Computed properties of PdSnSe4 (P21/c)

PdSnSe4 was derived from PdSnSe4 (P-1) by relaxing it anew from a structure of space group P21/c.

We optimised the atoms and lattice with plane-wave r2SCAN+rVV10 in our DFT code, keeping the symmetry. We then ran the hybrid HSE06 (our DFT code) on the result. For comparison we relaxed it with rVV10 (our DFT code) and SCAN+rVV10 (VASP).

Computing times, on virtual CPUs of a shared AMD EPYC server
Method | k-points | One run
r2SCAN+rVV10 (our DFT code) | 5×5×5 | 58 s on 2 CPUs
rVV10 (our DFT code) | 5×5×5 | 80 s on 1 CPU
r2SCAN (our DFT code) | 5×5×5 | 71 s on 1 CPU
SCAN+rVV10 (VASP) | 5×5×5 | not given
HSE06 (our DFT code) | 5×5×5 | 2.1 min on 8 CPUs
One run is the wall time to compute the 12-atom cell from scratch, at fixed geometry with those k-points, plus any analysis of its bands, orbitals and charges, which differs between methods.

HSE06 tends to make a metal's bands too wide and its moments too large, so a GGA is often nearer to measurement. SCAN+rVV10 is the meta-GGA SCAN with nonlocal correlation for dispersion forces. The density of states is a broadened average over interpolated bands, and can be 20% or more from the value at the Fermi level itself.

Property | r2SCAN+rVV10 | HSE06 | rVV10 | SCAN+rVV10
Formation energy (eV/atom) | −0.231 | n/a | −0.220 | −0.202
Volume per atom (Å³) | 23.77 | n/a | 25.19 | 23.86
Bulk modulus (GPa) | 58 | n/a | 55 | n/a
Density of states within 0.4 eV of E_F (states/eV per atom) | 0.37 | 0.25 | 0.46 | 0.32
Shear modulus (GPa) | 13 | n/a | 12 | n/a
Debye temperature from elasticity (K) | 167 | n/a | 164 | n/a
Highest phonon at Γ (cm⁻¹) | n/a | n/a | 193 | n/a

It has no band gap in r2SCAN+rVV10, and the states at the Fermi level are mainly Se p and Pd d. It has none in HSE06 either.

At 0 K, rVV10 finds no imaginary vibration at the zone centre. In r2SCAN+rVV10 another structure, of space group C2/m, lies 158 meV/atom lower.

The crystal is monoclinic, P21/c (No. 14), with a = 6.335 Å, b = 6.324 Å, c = 7.121 Å, β = 91.2°. Its sites are Se 4e (0.071, 0.375, 0.112), 4e (0.369, 0.925, 0.107); Pd 2a (0, 0, 0); Sn 2d (1/2, 0, 1/2).